Relaxed structures: TiIr2NiSi4

In TiIr2NiSi4, every Ti atom was replaced by V, Hf or Ta. Each began in the structure of TiIr2NiSi4, and the atoms and the lattice relaxed within its symmetry.

VIr2NiSi4 (Pm), held on the lattice of TiIr2NiSi4, relaxed in PBE (VASP):
{"group": "Pm", "cell": {"a": 4.835, "b": 3.777, "c": 6.317, "beta": 99.32}, "sites": [["Ir", "1a", 0.8574, 0, 0.1927], ["Ir", "1b", 0.3442, 0.5, 0.3493], ["Ni", "1b", 0.2102, 0.5, 0.7625], ["Si", "1a", 0.2016, 0, 0.5421], ["Si", "1a", 0.2092, 0, 0.9815], ["Si", "1b", 0.6141, 0.5, 0.0046], ["Si", "1b", 0.8419, 0.5, 0.4589], ["V", "1a", 0.7213, 0, 0.7083]]}
